Relaxed structures: NbMo6

In NbMo6, a fraction x of the Nb atoms was replaced by Ta. Every composition used one cell of 14 atoms with 2 of these sites, and the atoms and the lattice relaxed.

NbMo6 (R-3), relaxed in PBEsol:
{"group": "R-3", "cell": {"a": 11.779, "c": 2.725}, "sites": [["Mo", "18f", 0.0479, 0.8081, 0.6677], ["Nb", "3a", 0, 0, 0]]}

TaNbMo12 (R-3), relaxed in PBEsol:
{"group": "R-3", "cell": {"a": 11.773, "c": 5.459}, "sites": [["Mo", "18f", 0.0478, 0.8084, 0.6671], ["Mo", "18f", 0.048, 0.8079, 0.1662], ["Nb", "3b", 0, 0, 0.5], ["Ta", "3a", 0, 0, 0]]}

TaMo6 (R-3), relaxed in PBEsol:
{"group": "R-3", "cell": {"a": 11.768, "c": 2.733}, "sites": [["Mo", "18f", 0.0478, 0.8082, 0.6657], ["Ta", "3a", 0, 0, 0]]}
